Relaxed structures: WSTe

In WSTe, every W atom was replaced by Mo or Ta. Each began in the structure of WSTe, and the atoms and the lattice relaxed within its symmetry.

WSTe (R3m), relaxed in r2SCAN+rVV10 (VASP):
{"group": "R3m", "cell": {"a": 3.347, "c": 19.802}, "sites": [["S", "3a", 0, 0, 0.7484], ["Te", "3a", 0, 0, 0.5782], ["W", "3a", 0, 0, 0.0074]]}

TaSTe (R3m), relaxed in PBE+D3(BJ) (GPAW):
{"group": "R3m", "cell": {"a": 3.464, "c": 18.931}, "sites": [["S", "3a", 0, 0, 0.7519], ["Ta", "3a", 0, 0, 0.0093], ["Te", "3a", 0, 0, 0.5728]]}

TaSTe (R3m), relaxed in r2SCAN+rVV10 (VASP):
{"group": "R3m", "cell": {"a": 3.508, "c": 19.625}, "sites": [["S", "3a", 0, 0, 0.2521], ["Ta", "3a", 0, 0, 0.991], ["Te", "3a", 0, 0, 0.4229]]}
